Relaxed structures: Ti2ZrMoSe8

One point defect at a time was put into a sheet of Ti2ZrMoSe8: Ti vacancy; Se vacancy (next to 1 Mo and 2 Ti). The perfect cell has 24 atoms. Its lattice was held, and the atoms relaxed.

A sheet of Ti2ZrMoSe8, spin-polarized, relaxed in r2SCAN:
24
Lattice="7.2003 6.2284 0 -7.2003 6.2284 0 0 0 16.2391" pbc="T T F"
Se -1.857 4.2 6.544
Se 1.857 4.2 6.544
Se -1.857 10.429 6.544
Se 1.857 10.429 6.544
Se 0 0.957 6.575
Se -3.6 7.246 6.58
Se 0 7.185 6.575
Se 3.6 7.246 6.58
Mo -3.6 3.114 8.12
Zr 0 3.114 8.12
Mo 3.6 3.114 8.12
Ti -5.357 6.228 8.12
Ti -1.843 6.228 8.12
Ti 1.843 6.228 8.12
Ti 5.357 6.228 8.12
Zr 0 9.343 8.12
Se -1.857 2.028 9.695
Se 1.857 2.028 9.695
Se -3.6 5.211 9.659
Se 3.6 5.211 9.659
Se 0 5.271 9.664
Se -1.857 8.257 9.695
Se 1.857 8.257 9.695
Se 0 11.5 9.664

A sheet of Ti2ZrMoSe8, spin-polarized, relaxed in PBEsol:
24
Lattice="6.9604 5.9935 0 -6.9604 5.9935 0 0 0 16.2391" pbc="T T F"
Se 0 0.913 6.522
Se -1.809 4.036 6.497
Se 1.809 4.036 6.497
Se 0 6.907 6.522
Se -3.48 6.985 6.539
Se 3.48 6.985 6.539
Se -1.809 10.029 6.497
Se 1.809 10.029 6.497
Mo -3.48 2.997 8.12
Zr 0 2.997 8.12
Mo 3.48 2.997 8.12
Ti -5.176 5.994 8.12
Ti -1.784 5.994 8.12
Ti 1.784 5.994 8.12
Ti 5.176 5.994 8.12
Zr 0 8.99 8.12
Se -1.809 1.958 9.742
Se 1.809 1.958 9.742
Se -3.48 5.002 9.7
Se 3.48 5.002 9.7
Se 0 5.08 9.717
Se -1.809 7.951 9.742
Se 1.809 7.951 9.742
Se 0 11.074 9.717

A neutral Ti vacancy in a sheet of Ti2ZrMoSe8, 24-atom cell, spin-polarized, relaxed in r2SCAN:
23
Lattice="7.2003 6.2284 0 -7.2003 6.2284 0 0 0 16.2391" pbc="T T F"
Se -0.164 1.03 6.507
Se 1.927 10.316 6.515
Se -1.888 4.219 6.553
Se 1.933 4.157 6.568
Se 0.001 7.163 6.583
Se -3.588 7.301 6.572
Se 3.589 7.275 6.614
Se -1.832 10.408 6.566
Zr -0.051 3.032 8.085
Ti -1.674 6.228 8.12
Ti 2.003 6.228 8.12
Ti 5.468 6.228 8.12
Mo -3.75 9.079 8.061
Mo -3.75 3.378 8.178
Zr -0.051 9.425 8.154
Se 3.589 5.182 9.625
Se -1.832 2.049 9.673
Se 1.927 2.141 9.725
Se -3.588 5.156 9.667
Se 0.001 5.294 9.656
Se -1.888 8.237 9.687
Se 1.933 8.299 9.671
Se -0.164 11.426 9.732

A neutral Ti vacancy in a sheet of Ti2ZrMoSe8, 24-atom cell, spin-polarized, relaxed in PBEsol:
23
Lattice="6.9604 5.9935 0 -6.9604 5.9935 0 0 0 16.2391" pbc="T T F"
Se -0.13 0.987 6.476
Se 1.848 4.014 6.531
Se -1.79 4.054 6.493
Se -0.004 6.876 6.529
Se -1.788 10.012 6.526
Se 1.844 9.981 6.475
Se -3.511 6.989 6.588
Se 3.481 6.99 6.567
Zr 0.005 2.942 8.12
Mo -3.552 3.195 8.119
Ti -1.73 5.994 8.12
Ti 1.869 5.994 8.12
Ti 5.271 5.994 8.12
Mo -3.552 8.792 8.12
Zr 0.005 9.045 8.119
Se -1.788 1.975 9.713
Se -3.511 4.998 9.651
Se 3.481 4.997 9.672
Se -0.004 5.111 9.71
Se -1.79 7.933 9.746
Se 1.848 7.973 9.708
Se 1.844 2.006 9.764
Se -0.13 11 9.764

A neutral Se vacancy (next to 1 Mo and 2 Ti) in a sheet of Ti2ZrMoSe8, 24-atom cell, spin-polarized, relaxed in r2SCAN:
23
Lattice="7.2003 6.2284 0 -7.2003 6.2284 0 0 0 16.2391" pbc="T T F"
Se 0.052 0.885 6.546
Se 1.908 4.218 6.509
Se -0.052 7.113 6.546
Se 3.6 7.322 6.513
Se -1.908 10.446 6.509
Se -1.836 4.305 6.589
Se 1.836 10.533 6.589
Zr 0.091 2.995 8.034
Ti 1.901 6.287 8.044
Ti 5.299 6.287 8.044
Zr -0.091 9.224 8.034
Mo -3.6 3.128 8.141
Mo 3.6 3.478 8.24
Ti -5.623 6.011 8.336
Ti -1.578 6.011 8.336
Se 1.935 2.02 9.589
Se -3.6 5.272 9.626
Se -1.935 8.249 9.589
Se -1.809 2.025 9.657
Se 0.119 5.166 9.736
Se 3.6 5.377 9.735
Se 1.809 8.254 9.657
Se -0.119 11.394 9.736

A neutral Se vacancy (next to 1 Mo and 2 Ti) in a sheet of Ti2ZrMoSe8, 24-atom cell, spin-polarized, relaxed in PBEsol:
23
Lattice="6.9604 5.9935 0 -6.9604 5.9935 0 0 0 16.2391" pbc="T T F"
Se 1.904 4.077 6.433
Se 3.48 7.059 6.395
Se -1.904 10.071 6.433
Se 0.078 0.842 6.491
Se -0.078 6.835 6.491
Se -1.793 4.052 6.577
Se 1.793 10.045 6.577
Zr 0.215 2.926 8.023
Ti 1.827 6.133 8.035
Ti 5.133 6.133 8.035
Zr -0.215 8.919 8.023
Mo 3.48 8.818 8.181
Mo 3.48 3.458 8.263
Ti -5.394 5.737 8.306
Ti -1.567 5.737 8.306
Se 1.927 1.952 9.649
Se -1.927 7.945 9.649
Se -1.726 1.967 9.728
Se -3.48 4.986 9.682
Se 1.726 7.96 9.728
Se 0.118 4.995 9.762
Se 3.48 5.228 9.807
Se -0.118 10.989 9.762
